Crystal record: ZrTaSn2Se8 (P2/m)

The starting structure is that of SnSe2 (P-3m1), with 1/4 of the Sn replaced by Ta and 1/4 of the Sn replaced by Zr in one ordered arrangement.

The geometry is from r2SCAN+D3(BJ) (our DFT code, 500 eV cutoff) under symmetry constraints. Single-point runs followed with the hybrid HSE06+D3(BJ) (our DFT code) and the hybrid HSE12 (our DFT code). Values from rVV10 (our DFT code) follow a separate relaxation.

Computing times, on virtual CPUs of a shared Intel Xeon server
Method | k-points | One run
r2SCAN+D3(BJ) (our DFT code) | 4×9×4 | 2.9 min on 2 CPUs
r2SCAN+D3(BJ) (VASP) | 4×9×4 | not given
rVV10 (our DFT code) | 4×9×4 | 2.2 min on 2 CPUs
r2SCAN (our DFT code) | 4×9×4 | 1.7 min on 2 CPUs
rMS-RPBEl (VASP) | 4×9×4 | not given
HSE06+D3(BJ) (our DFT code) | 4×9×4 | 2.2 min on 12 CPUs
HSE12 (our DFT code) | 4×9×4 | 2.2 min on 12 CPUs
One run is the wall time to compute the 12-atom cell from scratch, at fixed geometry with those k-points, plus any analysis of its bands, orbitals and charges, which differs between methods.

HSE06+D3(BJ) tends to make a metal's bands too wide and its moments too large, so a GGA is often nearer to measurement. HSE12 tends to make a metal's bands too wide and its moments too large, so a GGA is often nearer to measurement. HSE12 is a refit of the screened hybrid HSE06, with more exact exchange. The density of states is a broadened average over interpolated bands, and can be 20% or more from the value at the Fermi level itself.

data_ZrTaSn2Se8
_symmetry_space_group_name_H-M 'P2/m'
_symmetry_Int_Tables_number 10
_cell_length_a 9.092
_cell_length_b 3.72
_cell_length_c 9.148
_cell_angle_alpha 90
_cell_angle_beta 94.82
_cell_angle_gamma 90
loop_
_atom_site_label
_atom_site_fract_x
_atom_site_fract_y
_atom_site_fract_z
Se1 0.7123 0.5 0.0441
Se2 0.2 0.5 0.5474
Se3 0.0361 0 0.2236
Se4 0.4687 0 0.2937
Zr1 0.5 0 0
Sn1 0.2571 0.5 0.2499
Ta1 0 0 0.5

At 0 K, rVV10 finds it unstable, with imaginary vibration at the zone centre (down to 107i cm⁻¹).

Formation energy (eV/atom): r2SCAN+D3(BJ) gives −0.803, rVV10 gives −0.634
Volume per atom (Å³): r2SCAN+D3(BJ) gives 25.69, rVV10 gives 26.51
Bulk modulus (GPa): rVV10 gives 34
Density of states within 0.4 eV of E_F (states/eV per atom): r2SCAN+D3(BJ) gives 0.23, HSE06+D3(BJ) gives 0.17, rVV10 gives 0.35, HSE12 gives 0.16
Shear modulus (GPa): rVV10 gives 16

It has no band gap in r2SCAN+D3(BJ), and the states at the Fermi level are mainly Ta d and Se p. It has none in HSE06+D3(BJ) or HSE12 either.